Tetragonal PbSc2HfO6 from first principles

PbSc2HfO6 was derived from SrSc2HfO6 (P4/mmm; itself made from LaAlO3 by substitution) by replacing Sr by Pb.

How was it computed?
We optimised the atoms and lattice with plane-wave PBE in GPAW, keeping the symmetry. We then ran the hybrid HSEsol (VASP) and mBJ (VASP) on the result. For comparison we relaxed it with the machine-learned potential SevenNet-0.

Computing times, on virtual CPUs of a shared Intel Xeon (Granite Rapids) server
Method | k-points | One run
PBE (GPAW) | 6×6×3 | 3 min on 4 CPUs
mBJ (VASP) | 6×6×3 | not given
HSEsol (VASP) | 4×4×2 | not given
SevenNet-0 | n/a | under 1 s on 1 CPU
One run is the wall time to compute the 10-atom cell from scratch, at fixed geometry with those k-points, plus any analysis of its bands, orbitals and charges, which differs between methods.

A machine-learned potential finds that this structure, once disturbed, distorts and gains at least 462 meV per atom. Spin-orbit coupling is left out of the properties listed below, though the crystal holds Pb.

Where are the atoms?
data_PbSc2HfO6
_symmetry_space_group_name_H-M 'P4/mmm'
_symmetry_Int_Tables_number 123
_cell_length_a 3.944
_cell_length_b 3.944
_cell_length_c 8.249
_cell_angle_alpha 90
_cell_angle_beta 90
_cell_angle_gamma 90
loop_
_atom_site_label
_atom_site_fract_x
_atom_site_fract_y
_atom_site_fract_z
O1 0 0.5 0.3097
O2 0 0 0
O3 0 0 0.5
Sc1 0 0 0.2606
Pb1 0.5 0.5 0
Hf1 0.5 0.5 0.5

Sc has 6 O at 1.97 to 2.15 Å; Pb has 4 O at 2.79 Å.

What does the calculation predict?
Property | Method and value
Band gap (eV) | PBE gives 0.88, HSEsol gives 1.70, mBJ gives 1.48
Formation energy (eV/atom) | PBE gives −2.456, SevenNet-0 gives −2.539
Volume per atom (Å³) | PBE gives 12.83, SevenNet-0 gives 12.91
Harmonic-mean electron mass (m_e) | PBE gives 0.409, mBJ gives 0.466

In PBE the gap is indirect; the valence edge is mainly O p; the conduction edge is mainly Pb p.

What is known of its stability?
At 0 K, SevenNet-0 finds it unstable, with imaginary vibration at the zone centre (down to 255i cm⁻¹).